Crystal record: Ag5Pd5Sn2 (Pmma)

Ag5Pd5Sn2 was built from Pd5Sn (Cmmm) by making a 2 + 2 superlattice of Pd and Ag (100) planes.

Method
The geometry is from r2SCAN (VASP, 450 eV cutoff) under symmetry constraints. Single-point runs followed with rMS-RPBEl (VASP). Values from PBEsol (VASP) follow a separate relaxation.

Computing times, on virtual CPUs of a shared Intel Xeon server
Method | k-points | One run
r2SCAN (VASP) | 8×4×3 | 3.4 min on 16 CPUs
PBEsol (VASP) | 8×4×3 | 3 min on 8 CPUs
rMS-RPBEl (VASP) | 8×4×3 | 4.2 min on 12 CPUs
One run is the wall time to compute the 24-atom cell from scratch, at fixed geometry with those k-points, plus any analysis of its bands, orbitals and charges, which differs between methods.

Optical values are for the mean permittivity over polarisations, from direct transitions, broadened by 0.1 eV or more, and lack excitons, local fields and phonons. They have a k-mesh of their own (12×6×4), which can leave them a few per cent off. Free electrons have Gaussian fillings of 0.2 eV here, and an assumed damping of 0.1 eV. In tests on known metals, the reflectance of orange or red light was typically 5 points off, but up to 30 in coloured ones such as copper and gold. In tests on known crystals, the index and extinction at 193 nm were typically 0.1 off, and at times 0.6. rMS-RPBEl is a regularised meta-GGA “made simple”, meant for molecules on metals.

Properties
Property | Method and value
Formation energy (eV/atom) | r2SCAN gives −0.196, PBEsol gives −0.224
Volume per atom (Å³) | r2SCAN gives 16.92, PBEsol gives 16.37
Reflectance at 589 nm (%) | r2SCAN gives 62.9, PBEsol gives 61.7, rMS-RPBEl gives 61.4
Refractive index at 589 nm | r2SCAN gives 1.89, PBEsol gives 2.09, rMS-RPBEl gives 2.05
Extinction coefficient at 193 nm | r2SCAN gives 1.58, PBEsol gives 1.61, rMS-RPBEl gives 1.60

It has no band gap in r2SCAN.

Structure
The crystal is orthorhombic (Pmma). Its primitive cell in POSCAR format:
Ag5Pd5Sn2
1.0
-4.1444 0 0
0 0 -8.3005
0 -11.8017 0
Ag Pd Sn
10 10 4
Direct
0 0.993 0
0 0.757 0.5
0 0.0077 0.3243
0 0.7423 0.8243
0 0.0077 0.6757
0 0.7423 0.1757
0.5 0.0019 0.1624
0.5 0.7481 0.6624
0.5 0.0019 0.8376
0.5 0.7481 0.3376
0 0.2407 0.5
0 0.5093 0
0 0.2552 0.8415
0 0.4948 0.3415
0 0.2552 0.1585
0 0.4948 0.6585
0.5 0.2498 0.6733
0.5 0.5002 0.1733
0.5 0.2498 0.3267
0.5 0.5002 0.8267
0.5 0.0275 0.5
0.5 0.2794 0
0.5 0.4706 0.5
0.5 0.7225 0